Relaxed structures: GaAl4As4Sb

In GaAl4As4Sb, every Ga atom was replaced by B or In. Each began in the structure of GaAl4As4Sb, and the atoms and the lattice relaxed within its symmetry.

GaAl4As4Sb (I-4m2), relaxed in PBEsol (VASP):
{"group": "I-4m2", "cell": {"a": 4.087, "c": 28.846}, "sites": [["Al", "4e", 0, 0, 0.0965], ["Al", "4e", 0, 0, 0.3066], ["As", "4f", 0, 0.5, 0.1449], ["As", "4f", 0, 0.5, 0.5484], ["Ga", "2b", 0, 0, 0.5], ["Sb", "2d", 0, 0.5, 0.75]]}

GaAl4As4Sb (I-4m2), relaxed in vdW-DF3-opt1 (Quantum ESPRESSO):
{"group": "I-4m2", "cell": {"a": 4.092, "c": 28.879}, "sites": [["Al", "4e", 0, 0, 0.0967], ["Al", "4e", 0, 0, 0.3063], ["As", "4f", 0, 0.5, 0.1451], ["As", "4f", 0, 0.5, 0.5486], ["Ga", "2b", 0, 0, 0.5], ["Sb", "2d", 0, 0.5, 0.75]]}

GaAl4As4Sb (I-4m2), relaxed in SCAN (VASP):
{"group": "I-4m2", "cell": {"a": 4.082, "c": 28.851}, "sites": [["Al", "4e", 0, 0, 0.0966], ["Al", "4e", 0, 0, 0.3066], ["As", "4f", 0, 0.5, 0.1449], ["As", "4f", 0, 0.5, 0.5486], ["Ga", "2b", 0, 0, 0.5], ["Sb", "2d", 0, 0.5, 0.75]]}

BAl4As4Sb (I-4m2), relaxed in PBEsol (VASP):
{"group": "I-4m2", "cell": {"a": 3.933, "c": 28.58}, "sites": [["Al", "4e", 0, 0, 0.0897], ["Al", "4e", 0, 0, 0.309], ["As", "4f", 0, 0.5, 0.1403], ["As", "4f", 0, 0.5, 0.5384], ["B", "2b", 0, 0, 0.5], ["Sb", "2d", 0, 0.5, 0.75]]}

BAl4As4Sb (I-4m2), relaxed in SCAN (VASP):
{"group": "I-4m2", "cell": {"a": 3.933, "c": 28.528}, "sites": [["Al", "4e", 0, 0, 0.09], ["Al", "4e", 0, 0, 0.309], ["As", "4f", 0, 0.5, 0.1405], ["As", "4f", 0, 0.5, 0.539], ["B", "2b", 0, 0, 0.5], ["Sb", "2d", 0, 0.5, 0.75]]}

InAl4As4Sb (I-4m2), relaxed in PBEsol (VASP):
{"group": "I-4m2", "cell": {"a": 4.144, "c": 29.257}, "sites": [["Al", "4e", 0, 0, 0.1007], ["Al", "4e", 0, 0, 0.3051], ["As", "4f", 0, 0.5, 0.1477], ["As", "4f", 0, 0.5, 0.5545], ["In", "2b", 0, 0, 0.5], ["Sb", "2d", 0, 0.5, 0.75]]}

InAl4As4Sb (I-4m2), relaxed in vdW-DF3-opt1 (Quantum ESPRESSO):
{"group": "I-4m2", "cell": {"a": 4.148, "c": 29.317}, "sites": [["Al", "4e", 0, 0, 0.1009], ["Al", "4e", 0, 0, 0.3048], ["As", "4f", 0, 0.5, 0.148], ["As", "4f", 0, 0.5, 0.5548], ["In", "2b", 0, 0, 0.5], ["Sb", "2d", 0, 0.5, 0.75]]}

InAl4As4Sb (I-4m2), relaxed in SCAN (VASP):
{"group": "I-4m2", "cell": {"a": 4.137, "c": 29.275}, "sites": [["Al", "4e", 0, 0, 0.1007], ["Al", "4e", 0, 0, 0.3051], ["As", "4f", 0, 0.5, 0.1477], ["As", "4f", 0, 0.5, 0.5546], ["In", "2b", 0, 0, 0.5], ["Sb", "2d", 0, 0.5, 0.75]]}

InAl4As4Sb (I-4m2), held on the lattice of GaAl4As4Sb, relaxed in r2SCAN (VASP):
{"group": "I-4m2", "cell": {"a": 4.087, "c": 28.865}, "sites": [["Al", "4e", 0, 0, 0.1008], ["Al", "4e", 0, 0, 0.3053], ["As", "4f", 0, 0.5, 0.1477], ["As", "4f", 0, 0.5, 0.5549], ["In", "2b", 0, 0, 0.5], ["Sb", "2d", 0, 0.5, 0.75]]}

InAl4As4Sb (I-4m2), held on the lattice of GaAl4As4Sb, relaxed in PBEsol (VASP):
{"group": "I-4m2", "cell": {"a": 4.087, "c": 28.846}, "sites": [["Al", "4e", 0, 0, 0.1007], ["Al", "4e", 0, 0, 0.3053], ["As", "4f", 0, 0.5, 0.1476], ["As", "4f", 0, 0.5, 0.5546], ["In", "2b", 0, 0, 0.5], ["Sb", "2d", 0, 0.5, 0.75]]}

InAl4As4Sb (I-4m2), held on the lattice of GaAl4As4Sb, relaxed in SCAN (VASP):
{"group": "I-4m2", "cell": {"a": 4.081, "c": 28.852}, "sites": [["Al", "4e", 0, 0, 0.1007], ["Al", "4e", 0, 0, 0.3053], ["As", "4f", 0, 0.5, 0.1476], ["As", "4f", 0, 0.5, 0.5547], ["In", "2b", 0, 0, 0.5], ["Sb", "2d", 0, 0.5, 0.75]]}
